Relaxed structures: Tl2HfSe3

Sheets with different numbers of (001) layers were taken from layered Tl2HfSe3, stacked as in the bulk. Each sheet stands free in vacuum, and its atoms and in-plane lattice relaxed.

Tl2HfSe3 (P21/m), relaxed in r2SCAN+rVV10:
{"group": "P2_1/m", "cell": {"a": 8.145, "b": 3.884, "c": 10.618, "beta": 97.37}, "sites": [["Hf", "2e", 0.4101, 0.75, 0.8345], ["Se", "2e", 0.1306, 0.75, 0.6901], ["Se", "2e", 0.3088, 0.25, 0.9861], ["Se", "2e", 0.4527, 0.75, 0.2892], ["Tl", "2e", 0.0641, 0.75, 0.1586], ["Tl", "2e", 0.2494, 0.25, 0.4962]]}

Tl2HfSe3 (P21/m), relaxed in rVV10:
{"group": "P2_1/m", "cell": {"a": 8.193, "b": 3.955, "c": 10.777, "beta": 96.86}, "sites": [["Hf", "2e", 0.4075, 0.75, 0.8324], ["Se", "2e", 0.1281, 0.75, 0.6901], ["Se", "2e", 0.3094, 0.25, 0.9858], ["Se", "2e", 0.4509, 0.75, 0.2901], ["Tl", "2e", 0.0683, 0.75, 0.1552], ["Tl", "2e", 0.2492, 0.25, 0.4936]]}

A sheet of Tl2HfSe3 (P21/m), 1 layer, relaxed in r2SCAN+rVV10:
12
Lattice="3.8784 0 0 0 8.0889 0 0 0 23.4991" pbc="T T F"
Tl 2.909 5.389 6.612
Se 0.97 6.636 8.483
Se 2.909 3.249 8.691
Hf 0.97 4.538 9.993
Tl 2.909 0.374 10.072
Se 2.909 5.574 11.593
Se 0.97 2.515 11.906
Tl 0.97 7.714 13.427
Hf 2.909 3.551 13.506
Se 0.97 4.84 14.808
Se 2.909 1.453 15.016
Tl 0.97 2.699 16.887

A sheet of Tl2HfSe3 (P21/m), 1 layer, relaxed in rVV10:
12
Lattice="3.9426 0 0 0 8.1726 0 0 0 23.4991" pbc="T T F"
Tl 2.957 5.462 6.518
Se 0.986 6.734 8.428
Se 2.957 3.292 8.641
Hf 0.986 4.611 9.948
Tl 2.957 0.417 10.057
Se 2.957 5.632 11.59
Se 0.986 2.54 11.909
Tl 0.986 7.756 13.442
Hf 2.957 3.561 13.551
Se 0.986 4.88 14.858
Se 2.957 1.439 15.072
Tl 0.986 2.71 16.981

A sheet of Tl2HfSe3 (P21/m), 2 layers, relaxed in r2SCAN+rVV10:
24
Lattice="3.8818 0 0 0 8.1078 0 0 0 34.0129" pbc="T T F"
Tl 2.911 5.388 6.587
Se 0.97 6.64 8.456
Se 2.911 3.252 8.667
Tl 2.911 0.358 10.04
Hf 0.97 4.544 9.966
Se 2.911 5.575 11.569
Se 0.97 2.509 11.87
Tl 0.97 7.773 13.386
Hf 2.911 3.541 13.467
Se 0.97 4.822 14.775
Se 2.911 1.457 14.984
Tl 0.97 2.675 17.029
Tl 2.911 6.741 16.984
Se 0.97 7.959 19.029
Se 2.911 4.595 19.238
Hf 0.97 5.875 20.546
Tl 2.911 1.643 20.627
Se 2.911 6.908 22.143
Se 0.97 3.841 22.444
Tl 0.97 0.95 23.973
Hf 2.911 4.872 24.047
Se 0.97 6.165 25.346
Se 2.911 2.776 25.557
Tl 0.97 4.028 27.426

A sheet of Tl2HfSe3 (P21/m), 2 layers, relaxed in rVV10:
24
Lattice="3.949 0 0 0 8.1798 0 0 0 34.0129" pbc="T T F"
Tl 2.962 5.48 6.418
Se 0.987 6.758 8.324
Se 2.962 3.315 8.543
Hf 0.987 4.638 9.846
Tl 2.962 0.429 9.95
Se 2.962 5.65 11.49
Se 0.987 2.561 11.802
Tl 0.987 7.828 13.304
Hf 2.962 3.57 13.442
Se 0.987 4.885 14.756
Se 2.962 1.462 14.965
Tl 2.962 6.798 16.945
Tl 0.987 2.702 17.068
Se 0.987 8.038 19.048
Se 2.962 4.615 19.257
Hf 0.987 5.93 20.571
Tl 2.962 1.672 20.708
Se 2.962 6.939 22.211
Se 0.987 3.85 22.523
Tl 0.987 0.892 24.063
Hf 2.962 4.862 24.167
Se 0.987 6.185 25.47
Se 2.962 2.742 25.689
Tl 0.987 4.02 27.595
